Computed properties of MoTa4NbC6 (P3m1)

MoTa4NbC6 was built from TiTa4NbC6 (P3m1; itself made from TaC by substitution) by replacing Ti by Mo.

Method
We optimised the atoms and lattice with plane-wave r2SCAN in our DFT code, keeping the symmetry. We then ran the hybrid HSE06 (our DFT code) on the result. For comparison we relaxed it with PBEsol (our DFT code).

Computing times, on virtual CPUs of a shared AMD EPYC server
Method | k-points | One run
r2SCAN (our DFT code) | 12×12×2 | 72 s on 1 CPU
PBEsol (our DFT code) | 12×12×2 | 27 s on 1 CPU
rMS-RPBEl (VASP) | 12×12×2 | not given
rSCAN (VASP) | 12×12×2 | not given
HSE06 (our DFT code) | 11×11×2 | 83 s on 4 CPUs
HSE12s (our DFT code) | 11×11×2 | 1.7 min on 4 CPUs
One run is the wall time to compute the 12-atom cell from scratch, at fixed geometry with those k-points, plus any analysis of its bands, orbitals and charges, which differs between methods.

The formation energy's elemental references include diamond-cubic C. HSE06 tends to make a metal's bands too wide and its moments too large, so a GGA is often nearer to measurement. The density of states is a broadened average over interpolated bands, and can be 20% or more from the value at the Fermi level itself.

Structure
The crystal is trigonal, P3m1 (No. 156), with a = 3.147 Å, c = 15.394 Å. Its sites are C 1c (2/3, 1/3, 0.0844), 1a (0, 0, 0.2470), 1b (1/3, 2/3, 0.4159), 1c (2/3, 1/3, 0.5831), 1a (0, 0, 0.7506), 1b (1/3, 2/3, 0.9188); Mo 1b (1/3, 2/3, 0.1660); Nb 1c (2/3, 1/3, 0.3316); Ta 1a (0, 0, 0.0026), 1a (0, 0, 0.4988), 1b (1/3, 2/3, 0.6674), 1c (2/3, 1/3, 0.8338).

Properties
Formation energy (eV/atom): r2SCAN gives −0.591, PBEsol gives −0.548
Volume per atom (Å³): r2SCAN gives 11.00, PBEsol gives 10.82
Bulk modulus (GPa): PBEsol gives 342
Density of states within 0.4 eV of E_F (states/eV per atom): r2SCAN gives 0.37, HSE06 gives 0.30, PBEsol gives 0.38

It has no band gap in r2SCAN, and the states at the Fermi level are mainly Ta d and Mo d. It has none in HSE06 or HSE12s either.

Stability
At 0 K, PBEsol finds no imaginary vibration at the zone centre, though the machine-learned potential PET-MAD-S 1.6 finds it unstable, with imaginary vibration in a supercell of 48 atoms (down to 202i cm⁻¹).